Relaxed structures: Mg2MnSe3

Biaxial strain was applied to Mg2MnSe3 in the (100) plane. Positive strain is tensile. Indices refer to the conventional cell of the ordered crystal (Immm). On the cubic axes of the simpler crystal in which Mg and Mn aren't told apart, (100) is of the type {110}. The atoms and the rest of the lattice relaxed, so that the only stress is the imposed one.

Mg2MnSe3 (C2/m), -1% biaxial strain in the (100) plane, spin-polarized, relaxed in PBEsol (VASP):
{"group": "C2/m", "cell": {"a": 6.589, "b": 11.355, "c": 3.854, "beta": 125.73}, "sites": [["Mg", "4g", 0, 0.1671, 0], ["Mn", "2b", 0, 0.5, 0], ["Se", "2c", 0, 0, 0.5], ["Se", "4h", 0, 0.3368, 0.5]]}

Mg2MnSe3 (C2/m), +1% biaxial strain in the (100) plane, spin-polarized, relaxed in PBEsol (VASP):
{"group": "C2/m", "cell": {"a": 6.648, "b": 11.584, "c": 3.802, "beta": 124.84}, "sites": [["Mg", "4g", 0, 0.1667, 0], ["Mn", "2b", 0, 0.5, 0], ["Se", "2c", 0, 0, 0.5], ["Se", "4h", 0, 0.3368, 0.5]]}

Mg2MnSe3 (C2/m), +2% biaxial strain in the (100) plane, spin-polarized, relaxed in PBEsol (VASP):
{"group": "C2/m", "cell": {"a": 6.679, "b": 11.699, "c": 3.779, "beta": 124.41}, "sites": [["Mg", "4g", 0, 0.1666, 0], ["Mn", "2b", 0, 0.5, 0], ["Se", "2c", 0, 0, 0.5], ["Se", "4h", 0, 0.3368, 0.5]]}

Mg2MnSe3 (C2/m), +2% biaxial strain in the (100) plane, other dimensions held, spin-polarized, relaxed in PBEsol (VASP):
{"group": "C2/m", "cell": {"a": 6.704, "b": 11.699, "c": 3.827, "beta": 124.72}, "sites": [["Mg", "4g", 0, 0.1666, 0], ["Mn", "2b", 0, 0.5, 0], ["Se", "2c", 0, 0, 0.5], ["Se", "4h", 0, 0.3369, 0.5]]}
